Relaxed structures from a DFT study of interstitial As in Dy2O3 (Ia-3)

They can include metastable forms and reference structures, such as a clean host or a free molecule. Learned potentials proposed many of the starting structures, and made any amorphous part.

A periodic cell (AsDy32O48, atomic moments summing to 0.7 μB), relaxed in r2SCAN:
81
Lattice="0 0 -10.5989 0 10.5989 0 10.5989 0 0" pbc="T T T"
Dy 5.339 0.04 -10.584
Dy 7.94 2.377 -10.597
Dy 5.265 5.311 -10.57
Dy 0.022 5.352 -10.592
Dy 2.68 3.041 -10.537
Dy 7.855 7.502 -10.539
Dy 2.65 8.346 -10.544
As 1.179 0.527 -9.962
O 3.978 1.47 -9.572
O 6.789 3.963 -9.545
O 1.488 6.707 -9.543
O 9.015 9.14 -9.49
O 1.048 3.896 -9.222
O 6.298 6.769 -9.175
O 4.305 9.151 -9.214
O 6.682 1.049 -9.09
O 9.355 1.654 -9.142
O 3.941 4.29 -9.066
O 9.201 6.309 -9.101
O 1.45 9.379 -8.751
Dy 5.346 2.678 -8.275
Dy 10.557 7.91 -8.198
Dy 3.065 0.084 -7.928
Dy 8.312 0.05 -7.944
Dy 2.314 5.329 -7.943
Dy 7.617 5.287 -7.912
Dy 0.05 2.611 -7.664
Dy 5.312 7.986 -7.585
O 9.255 4.241 -6.8
O 3.949 6.369 -6.783
O 6.688 9.585 -6.774
O 1.409 1.049 -6.71
O 4.277 1.553 -6.647
O 6.373 3.837 -6.636
O 1.044 6.774 -6.645
O 9.543 9.109 -6.604
O 1.532 3.93 -6.357
O 9.135 1.376 -6.294
O 6.816 6.704 -6.319
O 3.838 9.249 -6.325
Dy 0.026 0.025 -5.277
Dy 5.291 0.033 -5.32
Dy 2.649 2.333 -5.276
Dy 7.983 3.009 -5.299
Dy 0.029 5.243 -5.327
Dy 5.314 5.323 -5.284
Dy 2.683 7.616 -5.327
Dy 7.942 8.31 -5.28
O 6.753 1.434 -4.302
O 9.114 6.653 -4.287
O 1.519 9.215 -4.283
O 3.813 3.966 -4.235
O 1.054 1.505 -3.897
O 9.57 3.816 -3.908
O 1.422 6.291 -3.858
O 4.28 6.835 -3.904
O 6.326 9.139 -3.926
O 3.936 1.058 -3.798
O 6.689 4.288 -3.784
O 9.257 9.569 -3.651
Dy 0.056 7.852 -3.123
Dy 5.281 2.696 -2.986
Dy 7.501 0.08 -2.742
Dy 8.291 5.323 -2.655
Dy 2.356 10.582 -2.672
Dy 3.01 5.332 -2.624
Dy 0.022 2.693 -2.292
Dy 5.306 7.966 -2.293
O 9.152 1.127 -1.594
O 1.385 4.314 -1.479
O 6.654 6.34 -1.479
O 1.082 8.967 -1.479
O 3.973 9.568 -1.495
O 6.322 1.523 -1.396
O 4.263 3.848 -1.358
O 9.549 6.949 -1.358
O 1.639 1.482 -1.168
O 9.113 3.995 -1.05
O 3.803 6.724 -1.007
O 6.954 9.269 -1.036
Dy 9.861 9.895 -0.718

A periodic cell (AsDy32O48, charge -2, atomic moments summing to 0.9 μB), relaxed in r2SCAN:
81
Lattice="0 0 -10.5989 0 10.5989 0 10.5989 0 0" pbc="T T T"
Dy 0.003 0.003 -10.595
Dy 2.703 2.887 -10.568
Dy 0.091 5.317 -10.572
Dy 2.681 8.362 -10.581
Dy 8.047 2.425 -10.492
Dy 5.303 5.33 -10.541
Dy 8.007 7.54 -10.539
Dy 5.694 10.505 -10.173
O 6.819 4.008 -9.48
O 1.553 6.72 -9.529
O 9.121 9.211 -9.484
O 3.93 1.369 -9.426
O 9.632 1.466 -9.174
O 1.081 3.802 -9.198
O 6.373 6.811 -9.153
O 4.309 9.072 -9.173
O 1.399 9.568 -9.102
O 3.935 4.275 -9.041
O 9.3 6.317 -9.025
O 6.822 1.233 -8.884
Dy 5.301 2.69 -8.187
Dy 0.054 7.962 -8.238
Dy 3.007 0.018 -7.911
Dy 7.637 5.312 -7.864
Dy 2.325 5.352 -7.891
Dy 8.325 10.592 -7.866
Dy 10.594 2.688 -7.583
Dy 5.29 7.905 -7.519
O 1.336 1.068 -6.816
O 6.649 9.522 -6.778
O 9.222 4.256 -6.714
O 3.934 6.31 -6.682
O 9.543 9.105 -6.658
O 4.233 1.485 -6.63
O 6.391 3.792 -6.599
O 1.043 6.81 -6.623
O 3.762 9.187 -6.419
O 9.051 1.406 -6.331
O 1.47 3.99 -6.35
O 6.797 6.645 -6.271
Dy 10.494 0.03 -5.324
Dy 2.629 2.367 -5.341
Dy 0.019 5.329 -5.261
Dy 7.952 8.29 -5.281
Dy 7.901 2.944 -5.197
Dy 5.3 5.211 -5.216
Dy 2.763 7.695 -5.079
Dy 5.07 10.423 -5.024
O 1.205 9.149 -4.429
O 6.695 1.319 -4.158
O 3.77 3.919 -4.2
O 9.084 6.663 -4.213
O 0.915 1.571 -4.004
O 3.736 1.223 -3.921
O 9.528 3.82 -3.884
O 6.507 9.028 -3.873
O 4.372 6.588 -3.831
O 9.198 9.611 -3.755
O 6.649 4.17 -3.698
O 1.387 6.34 -3.718
O 3.745 9.149 -3.642
Dy 10.54 7.942 -2.991
Dy 2.049 10.574 -2.911
Dy 5.219 2.506 -2.841
Dy 3.025 5.278 -2.587
Dy 8.272 5.275 -2.608
Dy 7.573 0.018 -2.533
Dy 5.32 7.941 -2.383
Dy 0.004 2.674 -2.265
As 4.234 10.362 -1.599
O 9.263 1.068 -1.458
O 1.413 4.237 -1.435
O 6.701 6.313 -1.423
O 1.047 9.094 -1.407
O 4.259 3.821 -1.285
O 9.582 6.769 -1.334
O 6.565 1.646 -1.191
O 1.416 1.402 -1.029
O 9.17 3.978 -0.995
O 3.821 6.738 -1.002
O 6.993 9.207 -0.889

A periodic cell (AsDy32O48, charge -3), relaxed in r2SCAN:
81
Lattice="0 0 -10.5989 0 10.5989 0 10.5989 0 0" pbc="T T T"
Dy 0.075 5.339 -10.571
Dy 5.38 5.269 -10.588
Dy 8.075 7.66 -10.558
Dy 2.749 2.99 -10.509
Dy 0.174 0.115 -10.371
O 4.026 1.364 -9.662
O 1.599 6.637 -9.572
O 6.889 3.911 -9.549
O 9.242 9.296 -9.523
O 4.455 8.928 -9.395
O 6.799 0.898 -9.319
O 1.634 9.352 -9.286
O 9.455 1.71 -9.224
O 1.097 3.874 -9.222
O 6.462 6.774 -9.25
O 3.999 4.285 -9.086
O 9.339 6.408 -9.056
Dy 5.542 2.512 -8.207
Dy 0.12 8.106 -8.213
Dy 3.411 10.457 -8.126
Dy 2.379 5.321 -7.94
Dy 7.641 5.351 -7.944
Dy 8.304 0.182 -7.779
Dy 10.483 2.874 -7.657
Dy 5.407 7.895 -7.615
As 1.129 0.622 -7.386
O 4.147 1.496 -6.753
O 3.962 6.369 -6.779
O 6.778 9.394 -6.849
O 6.812 1.473 -6.748
O 6.275 4.028 -6.737
O 9.181 4.394 -6.7
O 1.121 6.836 -6.645
O 9.509 9.052 -6.551
O 4.014 9.2 -6.375
O 1.5 3.962 -6.342
O 6.829 6.662 -6.308
O 9.301 1.521 -6.099
Dy 5.549 0.169 -5.473
Dy 2.664 2.286 -5.357
Dy 7.83 2.941 -5.4
Dy 5.306 5.322 -5.297
Dy 2.718 7.708 -5.315
Dy 7.969 8.239 -5.266
Dy 0.044 5.314 -5.245
Dy 10.523 0.009 -5.129
O 3.805 3.922 -4.276
O 9.16 6.659 -4.201
O 1.549 9.235 -4.189
O 6.883 1.416 -4.074
O 3.996 1.069 -3.877
O 1.121 1.501 -3.892
O 9.641 3.827 -3.88
O 4.284 6.832 -3.936
O 6.408 9.165 -3.948
O 6.673 4.282 -3.79
O 1.441 6.366 -3.774
O 9.25 9.469 -3.703
Dy 5.323 2.634 -2.997
Dy 0.076 7.957 -2.934
Dy 2.387 0.024 -2.651
Dy 3.045 5.279 -2.657
Dy 8.348 5.272 -2.651
Dy 7.697 0.005 -2.623
Dy 5.404 7.933 -2.359
Dy 0.073 2.671 -2.283
O 4.01 9.503 -1.601
O 9.34 1.05 -1.465
O 1.453 4.274 -1.465
O 6.765 6.344 -1.481
O 6.369 1.484 -1.415
O 4.311 3.781 -1.356
O 1.1 9.165 -1.378
O 9.621 6.805 -1.342
O 3.929 6.6 -1.107
O 6.908 9.187 -1.095
O 1.607 1.404 -1.016
O 9.182 3.953 -1.041
Dy 7.978 2.311 -0.063
Dy 2.734 8.218 -0.115
Dy 5.422 10.563 -0.106

A periodic cell (AsDy32O48, charge -1), relaxed in r2SCAN:
81
Lattice="0 0 -10.5989 0 10.5989 0 10.5989 0 0" pbc="T T T"
Dy 2.78 2.997 -10.552
Dy 5.362 5.298 -10.57
Dy 8.034 7.633 -10.586
Dy 0.02 0.124 -10.54
O 4.005 1.386 -9.595
O 9.209 9.25 -9.574
O 6.866 3.941 -9.542
O 1.553 6.74 -9.528
O 6.79 0.945 -9.311
O 9.429 1.768 -9.305
O 1.151 3.904 -9.278
O 4.402 9.043 -9.286
O 6.431 6.802 -9.24
O 4.002 4.295 -9.093
O 9.318 6.366 -9.081
O 1.608 9.584 -9.05
Dy 5.569 2.542 -8.183
Dy 0.007 7.99 -8.198
Dy 2.4 5.328 -7.951
Dy 3.412 10.555 -8.004
Dy 7.63 5.357 -7.945
Dy 8.295 0.138 -7.836
Dy 10.519 2.909 -7.775
As 0.803 0.226 -7.735
Dy 5.396 7.911 -7.591
O 9.227 4.348 -6.785
O 3.967 6.367 -6.763
O 6.765 9.4 -6.824
O 6.896 1.461 -6.732
O 4.122 1.559 -6.684
O 6.333 4.01 -6.701
O 1.12 6.805 -6.645
O 9.467 8.946 -6.502
O 1.515 3.875 -6.402
O 9.605 1.441 -6.307
O 6.824 6.659 -6.304
O 3.99 9.236 -6.33
Dy 5.591 0.18 -5.433
Dy 7.921 2.91 -5.423
Dy 0.056 5.294 -5.266
Dy 5.34 5.321 -5.287
Dy 2.736 7.666 -5.301
Dy 2.722 2.374 -5.234
Dy 7.931 8.206 -5.222
Dy 10.564 10.448 -5.097
O 3.822 3.944 -4.242
O 9.191 6.639 -4.206
O 1.571 9.211 -4.171
O 6.959 1.419 -4.076
O 1.124 1.457 -3.957
O 9.649 3.795 -3.931
O 4.298 6.825 -3.913
O 6.39 9.185 -3.916
O 4.022 1.102 -3.822
O 6.728 4.251 -3.843
O 1.451 6.341 -3.79
O 9.277 9.463 -3.673
Dy 5.378 2.656 -2.983
Dy 0.093 7.907 -2.911
Dy 8.343 5.266 -2.674
Dy 2.412 0.025 -2.634
Dy 3.063 5.32 -2.628
Dy 7.678 10.59 -2.603
Dy 0.08 2.679 -2.321
Dy 5.374 7.96 -2.332
O 9.32 1.071 -1.502
O 1.461 4.275 -1.496
O 6.735 6.337 -1.512
O 3.985 9.523 -1.534
O 6.358 1.479 -1.414
O 4.337 3.822 -1.365
O 9.608 6.797 -1.356
O 1.098 9.148 -1.306
O 9.203 3.963 -1.075
O 6.869 9.19 -1.063
O 1.591 1.399 -1.036
O 3.864 6.681 -1.031
Dy 7.937 2.377 -0.092
Dy 5.408 10.591 -0.076
Dy 0.09 5.354 -0.022
Dy 2.736 8.284 -0.021

A periodic cell (AsDy32O48, charge -2, atomic moments summing to 0.8 μB), relaxed in r2SCAN:
81
Lattice="0 0 -10.5989 0 10.5989 0 10.5989 0 0" pbc="T T T"
Dy 0.079 5.347 -10.59
Dy 5.372 5.283 -10.579
Dy 8.06 7.653 -10.569
Dy 2.762 2.992 -10.529
Dy 0.106 0.119 -10.446
O 4.021 1.377 -9.635
O 1.578 6.681 -9.554
O 6.878 3.927 -9.545
O 9.228 9.282 -9.54
O 6.794 0.924 -9.313
O 9.441 1.74 -9.257
O 4.443 8.982 -9.347
O 1.113 3.878 -9.242
O 6.45 6.788 -9.247
O 1.639 9.442 -9.201
O 3.997 4.292 -9.092
O 9.331 6.397 -9.065
Dy 5.555 2.528 -8.196
Dy 0.078 8.065 -8.209
Dy 3.43 10.497 -8.076
Dy 2.384 5.322 -7.947
Dy 7.638 5.355 -7.946
Dy 8.304 0.17 -7.795
Dy 10.497 2.881 -7.699
As 0.982 0.424 -7.556
Dy 5.403 7.897 -7.604
O 3.962 6.365 -6.772
O 6.772 9.395 -6.838
O 4.125 1.523 -6.725
O 6.835 1.467 -6.738
O 6.302 4.023 -6.72
O 9.205 4.372 -6.746
O 1.12 6.817 -6.645
O 9.492 9.008 -6.527
O 1.502 3.909 -6.369
O 4.007 9.214 -6.354
O 6.826 6.66 -6.305
O 9.401 1.505 -6.162
Dy 5.569 0.171 -5.452
Dy 7.866 2.924 -5.41
Dy 2.696 2.326 -5.298
Dy 0.047 5.305 -5.255
Dy 5.32 5.322 -5.293
Dy 2.725 7.688 -5.313
Dy 7.953 8.226 -5.248
Dy 10.537 10.536 -5.112
O 3.807 3.923 -4.267
O 9.174 6.65 -4.205
O 1.556 9.228 -4.189
O 6.917 1.416 -4.07
O 4.006 1.085 -3.851
O 1.123 1.484 -3.932
O 9.641 3.816 -3.902
O 4.289 6.827 -3.925
O 6.404 9.173 -3.931
O 6.691 4.27 -3.811
O 1.447 6.354 -3.784
O 9.265 9.471 -3.692
Dy 5.348 2.643 -2.987
Dy 0.084 7.933 -2.926
Dy 8.344 5.27 -2.662
Dy 2.398 0.023 -2.643
Dy 3.053 5.296 -2.645
Dy 7.692 10.597 -2.611
Dy 0.075 2.674 -2.302
Dy 5.393 7.945 -2.347
O 4 9.513 -1.572
O 9.336 1.058 -1.476
O 1.455 4.276 -1.477
O 6.753 6.343 -1.492
O 6.367 1.484 -1.414
O 4.321 3.8 -1.361
O 9.616 6.801 -1.35
O 1.102 9.153 -1.348
O 9.192 3.958 -1.057
O 3.901 6.636 -1.075
O 6.892 9.19 -1.08
O 1.603 1.405 -1.033
Dy 7.96 2.343 -0.075
Dy 2.739 8.247 -0.072
Dy 5.419 10.577 -0.095

A periodic cell (AsDy32O48, atomic moments summing to 0.7 μB), relaxed in r2SCAN:
81
Lattice="0 0 -10.5989 0 10.5989 0 10.5989 0 0" pbc="T T T"
Dy 2.672 2.943 -10.557
Dy 10.579 0.004 -10.542
Dy 7.999 2.373 -10.508
Dy 0.043 5.301 -10.549
Dy 5.307 5.306 -10.515
Dy 7.986 7.572 -10.52
Dy 2.622 8.267 -10.526
Dy 5.505 0.019 -10.273
O 3.868 1.361 -9.455
O 6.797 3.954 -9.471
O 1.545 6.697 -9.511
O 9.114 9.216 -9.484
O 9.585 1.48 -9.17
O 1.071 3.807 -9.183
O 6.364 6.795 -9.161
O 4.264 9.09 -9.23
O 1.38 9.547 -9.07
O 3.929 4.258 -9.03
O 9.283 6.329 -9.023
O 6.734 1.13 -8.936
Dy 5.291 2.68 -8.172
Dy 0.029 7.953 -8.212
Dy 2.979 0.008 -7.885
Dy 2.325 5.328 -7.87
Dy 7.641 5.297 -7.881
Dy 8.3 10.591 -7.871
Dy 10.596 2.677 -7.575
Dy 5.298 7.924 -7.55
O 1.35 1.067 -6.781
O 9.245 4.266 -6.719
O 3.934 6.346 -6.715
O 9.549 9.117 -6.661
O 6.637 9.548 -6.745
O 4.244 1.467 -6.581
O 6.385 3.788 -6.609
O 1.077 6.822 -6.593
O 3.786 9.206 -6.366
O 9.061 1.404 -6.336
O 1.5 3.955 -6.315
O 6.797 6.649 -6.311
Dy 10.5 0.024 -5.307
Dy 2.623 2.345 -5.291
Dy 5.299 5.252 -5.271
Dy 7.988 8.246 -5.302
Dy 7.945 2.973 -5.227
Dy 0.036 5.315 -5.246
Dy 2.718 7.687 -5.12
Dy 5.207 10.459 -5.122
O 1.262 9.193 -4.356
O 6.756 1.357 -4.19
O 3.804 3.916 -4.204
O 9.12 6.658 -4.209
O 0.928 1.546 -3.952
O 9.557 3.816 -3.872
O 4.333 6.633 -3.873
O 6.516 8.943 -3.923
O 3.773 1.197 -3.778
O 6.68 4.245 -3.734
O 1.395 6.358 -3.721
O 9.207 9.586 -3.748
O 3.769 9.25 -3.384
Dy 10.553 7.938 -2.971
Dy 5.312 2.679 -2.906
Dy 1.978 0.015 -2.774
Dy 3.009 5.29 -2.597
Dy 8.319 5.284 -2.603
Dy 7.563 10.578 -2.572
Dy 5.43 7.792 -2.382
Dy 10.575 2.675 -2.239
As 4.557 10.442 -2.207
O 9.218 1.052 -1.438
O 1.394 4.247 -1.431
O 6.722 6.265 -1.409
O 1.099 9.096 -1.356
O 4.257 3.838 -1.299
O 9.579 6.787 -1.315
O 6.405 1.59 -1.178
O 1.43 1.387 -1.001
O 9.137 3.951 -0.977
O 3.852 6.765 -1.025
O 6.866 9.19 -0.899

A periodic cell (AsDy64O96, charge -3), relaxed in r2SCAN:
161
Lattice="-10.5989 -10.5989 0 -10.5989 0 -10.5989 0 -10.5989 -10.5989" pbc="T T T"
O -12.098 -11.992 -20.172
O -14.828 -14.455 -19.861
O -17.27 -16.937 -19.741
Dy -13.644 -15.885 -18.552
Dy -12.878 -10.616 -18.559
Dy -15.83 -13.32 -18.211
Dy -10.589 -7.965 -18.212
O -17.274 -14.843 -17.393
O -14.485 -11.649 -17.418
O -9.283 -9.583 -17.404
O -17.157 -19.672 -17.306
O -15.003 -17.163 -17.317
O -11.621 -12.109 -17.282
O -19.71 -17.279 -16.958
O -12.099 -9.243 -16.954
O -14.394 -14.481 -16.925
Dy -13.442 -18.279 -16.003
Dy -21.18 -15.91 -15.918
Dy -15.923 -15.85 -15.861
Dy -18.557 -13.547 -15.916
Dy -13.213 -12.909 -15.897
Dy -15.85 -10.636 -15.895
Dy -10.589 -10.61 -15.901
Dy -7.974 -8.282 -15.877
Dy -10.623 -15.906 -15.848
O -9.085 -11.965 -14.866
O -14.362 -9.258 -14.875
O -17.417 -17.247 -14.828
O -12.094 -14.509 -14.816
O -14.406 -19.786 -14.661
O -11.626 -17.362 -14.479
O -16.985 -14.35 -14.5
O -14.812 -12.119 -14.521
O -9.575 -9.128 -14.517
O -11.629 -6.837 -14.546
O -14.568 -16.915 -14.381
O -19.823 -14.887 -14.412
O -9.206 -14.832 -14.383
O -11.947 -11.649 -14.409
O -6.662 -9.505 -14.424
Dy -10.575 -13.226 -13.563
Dy -15.913 -18.544 -13.548
Dy -8.267 -10.591 -13.254
Dy -2.989 -10.615 -13.254
Dy -12.901 -5.34 -13.274
Dy -18.209 -15.896 -13.232
Dy -12.903 -15.916 -13.242
Dy -13.545 -10.616 -13.232
Dy -5.267 -13.28 -12.982
Dy -10.581 -18.53 -12.921
Dy -15.869 -13.265 -12.901
Dy -10.593 -7.983 -12.89
O -6.622 -11.676 -12.174
O -11.945 -20.154 -12.113
O -9.204 -16.946 -12.09
O -14.508 -14.858 -12.066
O -17.279 -11.693 -12.149
O -11.928 -9.583 -12.062
O -14.887 -9.156 -12.072
O -9.214 -6.357 -12.09
O -20.161 -12.117 -11.971
O -9.531 -12.053 -11.997
O -11.643 -3.83 -11.986
O -11.623 -14.396 -11.949
O -4.224 -9.092 -11.935
O -6.35 -6.785 -11.926
O -6.74 -14.613 -11.739
O -14.377 -11.992 -11.661
O -3.76 -12.022 -11.692
O -12.079 -6.675 -11.681
O -12.074 -17.273 -11.624
O -17.372 -14.536 -11.622
O -9.058 -9.201 -11.641
Dy -7.912 -12.992 -10.708
Dy -5.21 -10.64 -10.693
Dy -13.298 -8.311 -10.667
Dy -7.915 -18.228 -10.579
Dy -15.871 -15.89 -10.59
Dy -10.573 -15.883 -10.569
Dy -13.176 -13.532 -10.552
Dy -18.547 -12.916 -10.612
Dy -15.916 -10.616 -10.643
Dy -2.609 -8.301 -10.609
Dy -15.888 -5.368 -10.617
Dy -10.593 -5.303 -10.627
Dy -13.239 -3.031 -10.623
Dy -7.938 -7.62 -10.544
Dy -10.475 -10.502 -10.37
O -6.63 -9.234 -9.68
O -9.047 -14.596 -9.579
O -17.382 -9.263 -9.563
O -14.388 -6.711 -9.556
O -3.764 -6.678 -9.562
O -9.096 -3.923 -9.563
O -11.999 -11.914 -9.521
O -6.162 -12.26 -9.384
O -16.96 -12.122 -9.257
O -9.005 -11.854 -9.269
O -14.508 -9.667 -9.323
O -9.552 -17.429 -9.228
O -14.81 -14.406 -9.233
O -1.02 -9.124 -9.238
O -11.807 -8.928 -9.231
O -9.562 -6.719 -9.242
O -11.918 -14.803 -9.056
O -3.882 -9.591 -9.116
O -6.65 -6.355 -9.063
O -11.956 -4.275 -9.12
O -9.247 -1.063 -9.121
Dy -5.243 -7.959 -8.332
Dy -10.597 -2.671 -8.304
Dy -10.529 -13.116 -8.219
Dy -15.772 -8.091 -8.187
Dy -7.184 -10.747 -8.116
Dy -8.257 -15.916 -7.967
Dy -18.239 -10.607 -7.954
Dy -2.953 -5.29 -7.96
Dy -8.301 -5.3 -7.938
Dy -13.002 -10.424 -7.785
Dy -10.793 -7.738 -7.675
Dy -5.314 -2.672 -7.633
As -9.427 -9.919 -7.34
O -14.524 -11.829 -6.838
O -1.362 -6.363 -6.808
O -6.683 -4.277 -6.799
O -9.535 -14.409 -6.664
O -6.235 -9.156 -6.716
O -14.487 -9.139 -6.741
O -4.226 -6.828 -6.701
O -12.084 -6.215 -6.706
O -9.544 -3.791 -6.672
O -11.754 -12.138 -6.571
O -6.647 -12.05 -6.352
O -6.784 -1.363 -6.389
O -9.136 -6.651 -6.338
O -3.816 -4.015 -6.348
O -11.974 -9.103 -6.137
Dy -15.748 -10.431 -5.471
Dy -7.958 -8.34 -5.386
Dy -13.304 -12.986 -5.297
Dy -2.636 -7.629 -5.32
Dy -5.311 -5.35 -5.348
Dy -7.927 -2.971 -5.315
Dy -10.744 -10.605 -5.157
O -6.807 -6.723 -4.313
O -1.487 -3.989 -4.261
O -9.116 -11.999 -4.198
O -6.321 -3.846 -3.978
O -4.268 -1.456 -3.969
O -6.665 -9.601 -3.862
O -9.505 -9.1 -3.926
O -3.93 -6.377 -3.831
O -12.017 -11.753 -3.715
Dy -5.306 -7.995 -3.051
Dy -10.593 -13.294 -2.988
Dy -8.283 -10.612 -2.67
Dy -7.593 -5.349 -2.69
O -3.9 -4.283 -1.529
O -6.33 -6.86 -1.412
O -9.082 -9.252 -1.043
Dy -10.588 -10.613 -0.025

A periodic cell (AsDy64O96, charge -1), relaxed in r2SCAN:
161
Lattice="-10.5989 -10.5989 0 -10.5989 0 -10.5989 0 -10.5989 -10.5989" pbc="T T T"
Dy -15.917 -15.926 -21.167
O -12.085 -11.991 -20.159
O -14.843 -14.409 -19.833
O -17.269 -16.942 -19.701
Dy -13.632 -15.871 -18.554
Dy -12.874 -10.611 -18.546
Dy -15.837 -13.295 -18.175
Dy -10.579 -7.96 -18.2
O -17.265 -14.837 -17.387
O -14.499 -11.627 -17.39
O -9.258 -9.58 -17.391
O -17.089 -19.684 -17.292
O -14.925 -17.194 -17.306
O -11.615 -12.11 -17.269
O -19.699 -17.276 -16.941
O -14.379 -14.476 -16.927
O -12.085 -9.242 -16.934
Dy -13.339 -18.308 -16.024
Dy -15.884 -15.878 -15.874
Dy -10.599 -15.923 -15.867
Dy -18.544 -13.589 -15.907
Dy -13.202 -12.909 -15.889
Dy -15.846 -10.625 -15.851
Dy -10.575 -10.606 -15.886
Dy -7.94 -8.291 -15.882
Dy -10.59 -5.316 -15.902
O -14.379 -9.244 -14.861
O -17.373 -17.263 -14.844
O -12.061 -14.529 -14.842
O -9.078 -11.975 -14.825
O -14.318 -19.8 -14.672
O -11.593 -17.401 -14.518
O -16.962 -14.379 -14.512
O -14.825 -12.114 -14.525
O -9.548 -9.118 -14.513
O -11.643 -6.826 -14.537
O -14.5 -16.955 -14.437
O -19.811 -14.891 -14.405
O -9.208 -14.853 -14.392
O -11.944 -11.662 -14.39
O -6.63 -9.523 -14.41
Dy -15.864 -18.555 -13.574
Dy -10.57 -13.242 -13.555
Dy -18.183 -15.913 -13.251
Dy -12.877 -15.936 -13.269
Dy -12.933 -5.327 -13.255
Dy -13.571 -10.627 -13.242
Dy -8.253 -10.583 -13.248
Dy -2.982 -10.618 -13.213
Dy -10.573 -18.552 -12.921
Dy -15.875 -13.281 -12.905
Dy -5.295 -13.244 -12.934
Dy -10.586 -7.948 -12.911
O -11.933 -20.157 -12.093
O -9.206 -16.951 -12.08
O -14.497 -14.885 -12.102
O -17.278 -11.705 -12.145
O -6.652 -11.65 -12.094
O -11.959 -9.558 -12.108
O -14.91 -9.166 -12.069
O -9.203 -6.351 -12.113
O -11.622 -14.416 -11.96
O -20.153 -12.125 -11.967
O -6.325 -6.803 -11.959
O -11.658 -3.822 -11.972
O -9.549 -12.06 -11.916
O -4.215 -9.089 -11.923
O -14.386 -12.007 -11.669
O -12.081 -6.658 -11.685
O -12.057 -17.283 -11.637
O -17.371 -14.55 -11.632
O -6.812 -14.525 -11.65
O -3.79 -12.004 -11.645
O -9.09 -9.215 -11.635
Dy -5.221 -10.601 -10.653
Dy -13.352 -8.256 -10.698
Dy -7.901 -18.227 -10.558
Dy -15.865 -15.899 -10.611
Dy -10.571 -15.89 -10.58
Dy -13.212 -13.574 -10.586
Dy -18.539 -12.93 -10.604
Dy -7.921 -12.919 -10.614
Dy -21.173 -10.617 -10.605
Dy -15.917 -10.629 -10.632
Dy -2.596 -8.294 -10.59
Dy -7.922 -7.62 -10.6
Dy -10.585 -5.288 -10.644
Dy -13.246 -3.014 -10.604
Dy -10.649 -10.493 -10.547
O -12.039 -11.96 -9.569
O -17.369 -9.26 -9.551
O -6.672 -9.216 -9.615
O -14.409 -6.675 -9.559
O -3.768 -6.682 -9.551
O -9.089 -3.932 -9.559
O -9.102 -14.49 -9.528
O -6.217 -12.152 -9.275
O -16.956 -12.13 -9.252
O -14.501 -9.665 -9.324
O -11.847 -8.866 -9.312
O -9.516 -6.732 -9.29
O -9.542 -17.4 -9.22
O -14.822 -14.425 -9.236
O -1.011 -9.123 -9.223
O -11.946 -14.839 -9.065
O -3.894 -9.573 -9.089
O -6.64 -6.345 -9.096
O -11.95 -4.276 -9.123
O -9.231 -1.069 -9.108
O -9.027 -11.615 -9.041
Dy -5.245 -7.926 -8.317
Dy -10.585 -2.675 -8.293
Dy -10.648 -13.216 -8.201
Dy -15.731 -8.1 -8.171
Dy -7.201 -10.655 -8.008
Dy -8.277 -5.303 -7.96
Dy -8.265 -15.908 -7.946
Dy -18.216 -10.61 -7.942
Dy -2.969 -5.306 -7.947
Dy -12.99 -10.472 -7.843
Dy -10.762 -7.72 -7.786
As -9.82 -10.377 -7.741
Dy -5.32 -2.68 -7.631
O -14.522 -11.838 -6.84
O -1.364 -6.361 -6.797
O -12.027 -6.262 -6.784
O -6.685 -4.292 -6.779
O -9.553 -14.41 -6.657
O -14.353 -9.158 -6.734
O -6.357 -9.094 -6.667
O -4.244 -6.833 -6.672
O -9.529 -3.827 -6.668
O -11.812 -12.261 -6.522
O -9.134 -6.766 -6.413
O -6.772 -1.371 -6.373
O -6.688 -12.006 -6.316
O -11.665 -9.162 -6.303
O -3.839 -4.03 -6.332
Dy -15.702 -10.44 -5.471
Dy -13.358 -13.025 -5.25
Dy -7.935 -8.278 -5.276
Dy -2.635 -7.627 -5.305
Dy -5.319 -5.342 -5.318
Dy -7.916 -2.972 -5.302
Dy -10.713 -10.77 -5.127
O -6.854 -6.711 -4.266
O -9.104 -12.022 -4.21
O -1.495 -3.992 -4.23
O -9.524 -9.161 -3.979
O -6.326 -3.839 -3.933
O -4.281 -1.445 -3.923
O -6.667 -9.571 -3.821
O -3.947 -6.375 -3.809
O -12.001 -11.753 -3.695
Dy -10.588 -13.331 -2.959
Dy -5.307 -7.973 -3.005
Dy -8.276 -10.631 -2.647
Dy -7.607 -5.306 -2.634
O -3.94 -4.264 -1.506
O -6.326 -6.805 -1.381
O -9.068 -9.248 -1.057
